Relaxed structures: KHF2

In KHF2, a fraction x of the K atoms was replaced by Cs. Every composition used one cell of 8 atoms with 2 of these sites, and the atoms and the lattice relaxed.

KHF2 (I4/mcm), relaxed in RPBE (ABINIT):
{"group": "I4/mcm", "cell": {"a": 5.929, "c": 7.178}, "sites": [["F", "8h", 0.1371, 0.3629, 0], ["H", "4d", 0, 0.5, 0], ["K", "4a", 0, 0, 0.25]]}

KHF2 (I4/mcm), relaxed in PBE+D3 (SIESTA):
{"group": "I4/mcm", "cell": {"a": 5.692, "c": 6.84}, "sites": [["F", "8h", 0.1435, 0.3565, 0], ["H", "4d", 0, 0.5, 0], ["K", "4a", 0, 0, 0.25]]}

CsKH2F4 (I422), relaxed in LDA (VASP):
{"group": "I422", "cell": {"a": 5.758, "c": 7.117}, "sites": [["Cs", "2b", 0, 0, 0.5], ["F", "8j", 0.1404, 0.3596, 0.25], ["H", "4d", 0, 0.5, 0.25], ["K", "2a", 0, 0, 0]]}

CsKH2F4 (I422), relaxed in RPBE (ABINIT):
{"group": "I422", "cell": {"a": 6.264, "c": 7.776}, "sites": [["Cs", "2b", 0, 0, 0.5], ["F", "8j", 0.1299, 0.3701, 0.25], ["H", "4d", 0, 0.5, 0.25], ["K", "2a", 0, 0, 0]]}

CsKH2F4 (I422), relaxed in PBE+D3 (SIESTA):
{"group": "I422", "cell": {"a": 5.976, "c": 7.434}, "sites": [["Cs", "2a", 0, 0, 0], ["F", "8j", 0.1369, 0.3631, 0.75], ["H", "4d", 0, 0.5, 0.25], ["K", "2b", 0, 0, 0.5]]}

CsHF2 (I4/mcm), relaxed in LDA (VASP):
{"group": "I4/mcm", "cell": {"a": 5.922, "c": 7.514}, "sites": [["Cs", "4a", 0, 0, 0.25], ["F", "8h", 0.1366, 0.3634, 0.5], ["H", "4d", 0, 0.5, 0]]}

CsHF2 (I4/mcm), relaxed in PBE+D3 (SIESTA):
{"group": "I4/mcm", "cell": {"a": 6.149, "c": 7.857}, "sites": [["Cs", "4a", 0, 0, 0.25], ["F", "8h", 0.1331, 0.3669, 0.5], ["H", "4d", 0, 0.5, 0]]}
